Relaxed structures: Y2Pd2Ga

One point defect at a time was put into Y2Pd2Ga: Pd-on-Ga antisite; Pd vacancy. The perfect cell has 30 atoms. Its lattice was held, and the atoms relaxed.

Y2Pd2Ga (P4/mbm), relaxed in PBEsol:
{"group": "P4/mbm", "cell": {"a": 7.458, "c": 3.666}, "sites": [["Ga", "2b", 0, 0, 0.5], ["Pd", "4h", 0.1289, 0.3711, 0.5], ["Y", "4g", 0.1768, 0.6768, 0]]}

Y2Pd2Ga (P4/mbm), relaxed in r2SCAN+D3(BJ)-ATM:
{"group": "P4/mbm", "cell": {"a": 7.516, "c": 3.672}, "sites": [["Ga", "2b", 0, 0, 0.5], ["Pd", "4h", 0.1284, 0.3716, 0.5], ["Y", "4g", 0.178, 0.678, 0]]}

A neutral Pd-on-Ga antisite in Y2Pd2Ga (P4/mbm), 30-atom cell, relaxed in r2SCAN:
{"group": "P4/m", "cell": {"a": 7.541, "c": 11.068}, "sites": [["Ga", "1c", 0.5, 0.5, 0], ["Ga", "2g", 0, 0, 0.3365], ["Ga", "2h", 0.5, 0.5, 0.3351], ["Pd", "1a", 0, 0, 0], ["Pd", "4j", 0.1515, 0.393, 0], ["Pd", "8l", 0.1463, 0.3863, 0.3319], ["Y", "4k", 0.1626, 0.6874, 0.5], ["Y", "8l", 0.1579, 0.6923, 0.1664]]}

A neutral Pd-on-Ga antisite in Y2Pd2Ga (P4/mbm), 30-atom cell, relaxed in PBEsol:
{"group": "P4/m", "cell": {"a": 7.458, "c": 10.997}, "sites": [["Ga", "1c", 0.5, 0.5, 0], ["Ga", "2g", 0, 0, 0.3379], ["Ga", "2h", 0.5, 0.5, 0.3333], ["Pd", "1a", 0, 0, 0], ["Pd", "4j", 0.1504, 0.3908, 0], ["Pd", "8l", 0.146, 0.3848, 0.3319], ["Y", "4k", 0.1619, 0.686, 0.5], ["Y", "8l", 0.1569, 0.6914, 0.1662]]}

A neutral Pd-on-Ga antisite in Y2Pd2Ga (P4/mbm), 30-atom cell, relaxed in r2SCAN+D3(BJ)-ATM:
{"group": "P4/m", "cell": {"a": 7.516, "c": 11.015}, "sites": [["Ga", "1c", 0.5, 0.5, 0], ["Ga", "2g", 0, 0, 0.3364], ["Ga", "2h", 0.5, 0.5, 0.3348], ["Pd", "1a", 0, 0, 0], ["Pd", "4j", 0.1515, 0.393, 0], ["Pd", "8l", 0.1464, 0.3862, 0.332], ["Y", "4k", 0.1623, 0.6876, 0.5], ["Y", "8l", 0.1579, 0.6924, 0.1664]]}

A neutral Pd vacancy in Y2Pd2Ga (P4/mbm), 30-atom cell, relaxed in r2SCAN:
{"group": "Amm2", "cell": {"a": 11.068, "b": 10.665, "c": 10.665}, "sites": [["Ga", "4d", 0, 0.2409, 0.2416], ["Ga", "8f", 0.33, 0.2498, 0.7504], ["Pd", "2a", 0, 0, 0.1134], ["Pd", "4c", 0.3348, 0, 0.1292], ["Pd", "4c", 0.3361, 0, 0.8733], ["Pd", "4d", 0, 0.1282, 0.5042], ["Pd", "8f", 0.3285, 0.1275, 0.503], ["Y", "2b", 0.5, 0, 0.3254], ["Y", "2b", 0.5, 0, 0.6779], ["Y", "4c", 0.1637, 0, 0.6852], ["Y", "4c", 0.1638, 0, 0.3198], ["Y", "4e", 0.5, 0.1812, 0.0022], ["Y", "8f", 0.1669, 0.1775, 0.9971]]}

A neutral Pd vacancy in Y2Pd2Ga (P4/mbm), 30-atom cell, relaxed in PBEsol:
{"group": "Amm2", "cell": {"a": 10.997, "b": 10.547, "c": 10.547}, "sites": [["Ga", "4d", 0, 0.2407, 0.2419], ["Ga", "8f", 0.33, 0.25, 0.7503], ["Pd", "2a", 0, 0, 0.1148], ["Pd", "4c", 0.3349, 0, 0.1297], ["Pd", "4c", 0.3366, 0, 0.8723], ["Pd", "4d", 0, 0.129, 0.5038], ["Pd", "8f", 0.3278, 0.1282, 0.5031], ["Y", "2b", 0.5, 0, 0.327], ["Y", "2b", 0.5, 0, 0.6762], ["Y", "4c", 0.1633, 0, 0.6842], ["Y", "4c", 0.1639, 0, 0.3213], ["Y", "4e", 0.5, 0.1802, 0.0022], ["Y", "8f", 0.1668, 0.1759, 0.9967]]}

A neutral Pd vacancy in Y2Pd2Ga (P4/mbm), 30-atom cell, relaxed in r2SCAN+D3(BJ)-ATM:
{"group": "Amm2", "cell": {"a": 11.015, "b": 10.63, "c": 10.63}, "sites": [["Ga", "4d", 0, 0.2412, 0.2419], ["Ga", "8f", 0.3301, 0.2499, 0.7503], ["Pd", "2a", 0, 0, 0.1131], ["Pd", "4c", 0.335, 0, 0.1294], ["Pd", "4c", 0.3366, 0, 0.8731], ["Pd", "4d", 0, 0.1283, 0.5041], ["Pd", "8f", 0.328, 0.1277, 0.5031], ["Y", "2b", 0.5, 0, 0.3257], ["Y", "2b", 0.5, 0, 0.6775], ["Y", "4c", 0.1631, 0, 0.686], ["Y", "4c", 0.1637, 0, 0.3198], ["Y", "4e", 0.5, 0.1815, 0.0022], ["Y", "8f", 0.1667, 0.1772, 0.9966]]}
